Computed properties of Sn4SSe2Te (Pmmm)

Sn4SSe2Te was derived from Pb4SSe2Te (Pmmm; itself made from Pb2SSe by substitution) by replacing Pb by Sn.

VASP relaxed the cell in PBEsol, with PBE PAW potentials (S, Se, Sn_d, Te), a 450 eV cutoff, Gaussian smearing of 0.02 eV. A copy was also relaxed with the machine-learned potential PET-OMat-S, LAK (VASP) and PBE (GPAW).

Computing times, on virtual CPUs of a shared server
Method | k-points | One run
PBEsol (VASP) | 6×4×3 | not given
PBE (GPAW) | 6×4×3 | 2.1 min on 2 CPUs
LAK (VASP) | 6×4×3 | not given
HSE06 (PySCF) | 3×2×2 | not given
PET-OMat-S | n/a | under 1 s on 1 CPU
One run is the wall time to compute the 8-atom cell from scratch, at fixed geometry with those k-points, plus any analysis of its bands, orbitals and charges, which differs between methods.

A machine-learned potential finds that this structure, once disturbed, distorts and gains at least 10 meV per atom. The formation energy's elemental references include the S8 molecule.

The crystal is orthorhombic (Pmmm). Its primitive cell in extended XYZ format, in Å:
8
Lattice="4.217 0 0 0 6.0226 0 0 0 8.4204" pbc="T T T"
S 0 3.011 4.21
Se 2.109 0 2.112
Se 2.109 0 6.308
Te 0 3.011 0
Sn 0 0 0
Sn 2.109 3.011 2.285
Sn 0 0 4.21
Sn 2.109 3.011 6.135

Formation energy (eV/atom): PBEsol gives −0.395, PET-OMat-S gives −0.382, LAK gives −0.261, PBE gives −0.368
Volume per atom (Å³): PBEsol gives 26.73, PET-OMat-S gives 28.30, LAK gives 29.91, PBE gives 28.13

It has no band gap in PBEsol.

The polar vibrations of monochalcogenides of Ge, Sn or Pb are sensitive to the pseudopotential, the basis and, with a narrow gap or none, the k-mesh. Under one functional, two programs can differ on them by tens of cm⁻¹, and even on whether the cell is stable, so a difference between methods needn't come from the functional. At 0 K, PBEsol finds it unstable, with imaginary vibration at the zone centre (down to 88i cm⁻¹).